Relaxed structures: NbMoGe4

In NbMoGe4, every Nb atom was replaced by Ti or W. Each began in the structure of NbMoGe4, and the atoms and the lattice relaxed within its symmetry.

NbMoGe4 (P4/mmm), relaxed in WC (GPAW):
{"group": "P4/mmm", "cell": {"a": 3.333, "c": 8.351}, "sites": [["Ge", "2g", 0, 0, 0.3339], ["Ge", "2h", 0.5, 0.5, 0.1601], ["Mo", "1a", 0, 0, 0], ["Nb", "1d", 0.5, 0.5, 0.5]]}

NbMoGe4 (P4/mmm), relaxed in r2SCAN (our DFT code):
{"group": "P4/mmm", "cell": {"a": 3.35, "c": 8.354}, "sites": [["Ge", "2g", 0, 0, 0.3334], ["Ge", "2h", 0.5, 0.5, 0.1594], ["Mo", "1a", 0, 0, 0], ["Nb", "1d", 0.5, 0.5, 0.5]]}

NbMoGe4 (P4/mmm), relaxed in PBE (CP2K):
{"group": "P4/mmm", "cell": {"a": 3.381, "c": 8.482}, "sites": [["Ge", "2g", 0, 0, 0.3344], ["Ge", "2h", 0.5, 0.5, 0.1595], ["Mo", "1a", 0, 0, 0], ["Nb", "1d", 0.5, 0.5, 0.5]]}

TiMoGe4 (P4/mmm), relaxed in PBEsol (our DFT code):
{"group": "P4/mmm", "cell": {"a": 3.297, "c": 8.383}, "sites": [["Ge", "2g", 0, 0, 0.3333], ["Ge", "2h", 0.5, 0.5, 0.1607], ["Mo", "1a", 0, 0, 0], ["Ti", "1d", 0.5, 0.5, 0.5]]}

TiMoGe4 (P4/mmm), relaxed in WC (GPAW):
{"group": "P4/mmm", "cell": {"a": 3.304, "c": 8.403}, "sites": [["Ge", "2g", 0, 0, 0.3335], ["Ge", "2h", 0.5, 0.5, 0.1605], ["Mo", "1a", 0, 0, 0], ["Ti", "1d", 0.5, 0.5, 0.5]]}

WMoGe4 (P4/mmm), relaxed in PBEsol (our DFT code):
{"group": "P4/mmm", "cell": {"a": 3.3, "c": 8.194}, "sites": [["Ge", "2g", 0, 0, 0.3367], ["Ge", "2h", 0.5, 0.5, 0.1618], ["Mo", "1a", 0, 0, 0], ["W", "1d", 0.5, 0.5, 0.5]]}

WMoGe4 (P4/mmm), relaxed in WC (GPAW):
{"group": "P4/mmm", "cell": {"a": 3.308, "c": 8.217}, "sites": [["Ge", "2g", 0, 0, 0.3367], ["Ge", "2h", 0.5, 0.5, 0.1616], ["Mo", "1a", 0, 0, 0], ["W", "1d", 0.5, 0.5, 0.5]]}

WMoGe4 (P4/mmm), relaxed in PBE (CP2K):
{"group": "P4/mmm", "cell": {"a": 3.348, "c": 8.336}, "sites": [["Ge", "2g", 0, 0, 0.3377], ["Ge", "2h", 0.5, 0.5, 0.1615], ["Mo", "1a", 0, 0, 0], ["W", "1d", 0.5, 0.5, 0.5]]}
